Relaxed structures: TaNb3N4

Films of TaNb3N4 with (100) faces were cut to different thicknesses. Each has the bulk's composition, and bare surfaces. Indices refer to the conventional cell of the ordered crystal (Imm2). On the hexagonal axes of the simpler crystal in which Nb and Ta aren't told apart, (100) is of the type {11-20}. The in-plane lattice was held at the bulk's, and all atoms relaxed.

TaNb3N4 (Imm2), relaxed in PBEsol (Quantum ESPRESSO):
{"group": "Imm2", "cell": {"a": 2.931, "b": 11.438, "c": 5.078}, "sites": [["N", "4d", 0, 0.1245, 0.3312], ["N", "4d", 0, 0.3752, 0.3355], ["Nb", "2a", 0, 0, 0.6674], ["Nb", "4d", 0, 0.2495, 0.6667], ["Ta", "2b", 0, 0.5, 0.6658]]}

The (100) surface of TaNb3N4 (Imm2), 4.4 Å film, relaxed in PBEsol (Quantum ESPRESSO):
24
Lattice="5.0776 0 0 0 11.4377 0 0 0 15.9318" pbc="T T F"
Ta 0.688 0 6.597
N 4.325 1.436 6.627
Nb 0.744 2.868 6.583
N 4.343 4.298 6.644
Nb 0.75 5.719 6.581
N 4.343 7.139 6.644
Nb 0.744 8.57 6.583
N 4.325 10.002 6.627
Nb 3.377 0 7.966
N 1.682 1.423 7.966
Nb 3.399 2.858 7.966
N 1.728 4.295 7.966
Ta 3.411 5.719 7.966
N 1.728 7.142 7.966
Nb 3.399 8.58 7.966
N 1.682 10.015 7.966
Ta 0.688 0 9.334
N 4.325 1.436 9.304
Nb 0.744 2.868 9.349
N 4.343 4.298 9.288
N 4.343 7.139 9.288
Nb 0.744 8.57 9.349
N 4.325 10.002 9.304
Nb 0.75 5.719 9.351

The (100) surface of TaNb3N4 (Imm2), 5.9 Å film, relaxed in PBEsol (Quantum ESPRESSO):
32
Lattice="5.0776 0 0 0 11.4377 0 0 0 17.3976" pbc="T T F"
Ta 0.715 0 6.617
Nb 0.735 2.861 6.598
Nb 0.732 5.719 6.592
Nb 0.735 8.576 6.598
N 4.349 1.425 6.661
N 4.347 4.291 6.668
N 4.347 7.147 6.668
N 4.349 10.013 6.661
Nb 3.382 0 7.942
N 1.683 1.422 7.94
Nb 3.383 2.854 7.94
N 1.707 4.295 7.924
Ta 3.382 5.719 7.931
N 1.707 7.143 7.924
Nb 3.383 8.584 7.94
N 1.683 10.016 7.94
Ta 0.843 0 9.467
N 4.246 1.424 9.474
Nb 0.844 2.865 9.457
N 4.222 4.297 9.458
Nb 0.844 5.719 9.455
N 4.222 7.141 9.458
Nb 0.844 8.572 9.457
N 4.246 10.014 9.474
N 1.809 1.428 10.729
N 1.811 4.294 10.737
N 1.811 7.144 10.737
N 1.809 10.01 10.729
Nb 3.271 0 10.806
Nb 3.273 2.857 10.8
Ta 3.254 5.719 10.78
Nb 3.273 8.58 10.8

The (100) surface of TaNb3N4 (Imm2), 7.3 Å film, relaxed in PBEsol (Quantum ESPRESSO):
40
Lattice="5.0776 0 0 0 11.4377 0 0 0 18.8635" pbc="T T F"
Ta 0.721 0 6.604
Nb 0.746 2.861 6.588
Nb 0.746 5.719 6.584
Nb 0.746 8.577 6.588
N 4.354 1.428 6.657
N 4.358 4.294 6.675
N 4.358 7.144 6.675
N 4.354 10.01 6.657
Nb 3.377 0 7.936
Nb 3.384 2.855 7.944
N 1.716 4.294 7.943
Ta 3.387 5.719 7.945
N 1.716 7.144 7.943
Nb 3.384 8.583 7.944
N 1.684 1.425 7.95
N 1.684 10.013 7.95
Ta 0.821 0 9.432
N 4.202 1.42 9.432
Nb 0.836 2.868 9.432
N 4.19 4.299 9.432
Nb 0.845 5.719 9.432
N 4.19 7.139 9.432
Nb 0.836 8.57 9.432
N 4.202 10.017 9.432
Nb 3.377 0 10.928
N 1.684 1.425 10.913
Nb 3.384 2.855 10.92
N 1.716 4.294 10.92
Ta 3.387 5.719 10.918
N 1.716 7.144 10.92
Nb 3.384 8.583 10.92
N 1.684 10.013 10.913
N 4.354 1.428 12.207
N 4.358 4.294 12.189
N 4.358 7.144 12.189
N 4.354 10.01 12.207
Ta 0.721 0 12.26
Nb 0.746 2.861 12.276
Nb 0.746 5.719 12.28
Nb 0.746 8.577 12.276
